Relaxed structures: Sc3InN4

A uniaxial stress strained Sc3InN4 along [001]. Positive strain is tensile. The atoms and the rest of the lattice relaxed, so that the only stress is the imposed one.

Sc3InN4 (P4/mmm), relaxed in r2SCAN (VASP):
{"group": "P4/mmm", "cell": {"a": 3.213, "c": 9.138}, "sites": [["In", "1d", 0.5, 0.5, 0.5], ["N", "1a", 0, 0, 0], ["N", "1b", 0, 0, 0.5], ["N", "2h", 0.5, 0.5, 0.2425], ["Sc", "1c", 0.5, 0.5, 0], ["Sc", "2g", 0, 0, 0.2467]]}

Sc3InN4 (P4/mmm), relaxed in LDA (SIESTA):
{"group": "P4/mmm", "cell": {"a": 3.168, "c": 9.018}, "sites": [["In", "1d", 0.5, 0.5, 0.5], ["N", "1a", 0, 0, 0], ["N", "1b", 0, 0, 0.5], ["N", "2h", 0.5, 0.5, 0.2407], ["Sc", "1c", 0.5, 0.5, 0], ["Sc", "2g", 0, 0, 0.2456]]}

Sc3InN4 (P4/mmm), +0.5% uniaxial strain along [001], relaxed in r2SCAN (VASP):
{"group": "P4/mmm", "cell": {"a": 3.209, "c": 9.184}, "sites": [["In", "1d", 0.5, 0.5, 0.5], ["N", "1a", 0, 0, 0], ["N", "1b", 0, 0, 0.5], ["N", "2h", 0.5, 0.5, 0.2423], ["Sc", "1c", 0.5, 0.5, 0], ["Sc", "2g", 0, 0, 0.2464]]}

Sc3InN4 (P4/mmm), +0.5% uniaxial strain along [001], relaxed in PBEsol (Quantum ESPRESSO):
{"group": "P4/mmm", "cell": {"a": 3.184, "c": 9.122}, "sites": [["In", "1d", 0.5, 0.5, 0.5], ["N", "1a", 0, 0, 0], ["N", "1b", 0, 0, 0.5], ["N", "2h", 0.5, 0.5, 0.2408], ["Sc", "1c", 0.5, 0.5, 0], ["Sc", "2g", 0, 0, 0.2455]]}

Sc3InN4 (P4/mmm), +0.5% uniaxial strain along [001], relaxed in LDA (SIESTA):
{"group": "P4/mmm", "cell": {"a": 3.164, "c": 9.062}, "sites": [["In", "1d", 0.5, 0.5, 0.5], ["N", "1a", 0, 0, 0], ["N", "1b", 0, 0, 0.5], ["N", "2h", 0.5, 0.5, 0.2404], ["Sc", "1c", 0.5, 0.5, 0], ["Sc", "2g", 0, 0, 0.2454]]}

Sc3InN4 (P4/mmm), +1% uniaxial strain along [001], relaxed in r2SCAN (VASP):
{"group": "P4/mmm", "cell": {"a": 3.206, "c": 9.23}, "sites": [["In", "1d", 0.5, 0.5, 0.5], ["N", "1a", 0, 0, 0], ["N", "1b", 0, 0, 0.5], ["N", "2h", 0.5, 0.5, 0.2421], ["Sc", "1c", 0.5, 0.5, 0], ["Sc", "2g", 0, 0, 0.2462]]}

Sc3InN4 (P4/mmm), +1% uniaxial strain along [001], relaxed in PBEsol (Quantum ESPRESSO):
{"group": "P4/mmm", "cell": {"a": 3.18, "c": 9.167}, "sites": [["In", "1d", 0.5, 0.5, 0.5], ["N", "1a", 0, 0, 0], ["N", "1b", 0, 0, 0.5], ["N", "2h", 0.5, 0.5, 0.2406], ["Sc", "1c", 0.5, 0.5, 0], ["Sc", "2g", 0, 0, 0.2452]]}

Sc3InN4 (P4/mmm), +1% uniaxial strain along [001], relaxed in LDA (SIESTA):
{"group": "P4/mmm", "cell": {"a": 3.161, "c": 9.107}, "sites": [["In", "1d", 0.5, 0.5, 0.5], ["N", "1a", 0, 0, 0], ["N", "1b", 0, 0, 0.5], ["N", "2h", 0.5, 0.5, 0.2402], ["Sc", "1c", 0.5, 0.5, 0], ["Sc", "2g", 0, 0, 0.2451]]}

Sc3InN4 (P4/mmm), +1.5% uniaxial strain along [001], relaxed in r2SCAN (VASP):
{"group": "P4/mmm", "cell": {"a": 3.202, "c": 9.275}, "sites": [["In", "1d", 0.5, 0.5, 0.5], ["N", "1a", 0, 0, 0], ["N", "1b", 0, 0, 0.5], ["N", "2h", 0.5, 0.5, 0.2419], ["Sc", "1c", 0.5, 0.5, 0], ["Sc", "2g", 0, 0, 0.2459]]}

Sc3InN4 (P4/mmm), +1.5% uniaxial strain along [001], relaxed in PBEsol (Quantum ESPRESSO):
{"group": "P4/mmm", "cell": {"a": 3.177, "c": 9.212}, "sites": [["In", "1d", 0.5, 0.5, 0.5], ["N", "1a", 0, 0, 0], ["N", "1b", 0, 0, 0.5], ["N", "2h", 0.5, 0.5, 0.2403], ["Sc", "1c", 0.5, 0.5, 0], ["Sc", "2g", 0, 0, 0.2449]]}

Sc3InN4 (P4/mmm), +1.5% uniaxial strain along [001], relaxed in LDA (SIESTA):
{"group": "P4/mmm", "cell": {"a": 3.157, "c": 9.152}, "sites": [["In", "1d", 0.5, 0.5, 0.5], ["N", "1a", 0, 0, 0], ["N", "1b", 0, 0, 0.5], ["N", "2h", 0.5, 0.5, 0.2399], ["Sc", "1c", 0.5, 0.5, 0], ["Sc", "2g", 0, 0, 0.2448]]}

Sc3InN4 (P4/mmm), +1.5% uniaxial strain along [001], other dimensions held, relaxed in r2SCAN (VASP):
{"group": "P4/mmm", "cell": {"a": 3.213, "c": 9.275}, "sites": [["In", "1d", 0.5, 0.5, 0.5], ["N", "1a", 0, 0, 0], ["N", "1b", 0, 0, 0.5], ["N", "2h", 0.5, 0.5, 0.2419], ["Sc", "1c", 0.5, 0.5, 0], ["Sc", "2g", 0, 0, 0.2459]]}

Sc3InN4 (P4/mmm), +1.5% uniaxial strain along [001], other dimensions held, relaxed in PBEsol (Quantum ESPRESSO):
{"group": "P4/mmm", "cell": {"a": 3.188, "c": 9.212}, "sites": [["In", "1d", 0.5, 0.5, 0.5], ["N", "1a", 0, 0, 0], ["N", "1b", 0, 0, 0.5], ["N", "2h", 0.5, 0.5, 0.2403], ["Sc", "1c", 0.5, 0.5, 0], ["Sc", "2g", 0, 0, 0.2449]]}

Sc3InN4 (P4/mmm), +1.5% uniaxial strain along [001], other dimensions held, relaxed in LDA (SIESTA):
{"group": "P4/mmm", "cell": {"a": 3.168, "c": 9.152}, "sites": [["In", "1d", 0.5, 0.5, 0.5], ["N", "1a", 0, 0, 0], ["N", "1b", 0, 0, 0.5], ["N", "2h", 0.5, 0.5, 0.2399], ["Sc", "1c", 0.5, 0.5, 0], ["Sc", "2g", 0, 0, 0.2449]]}
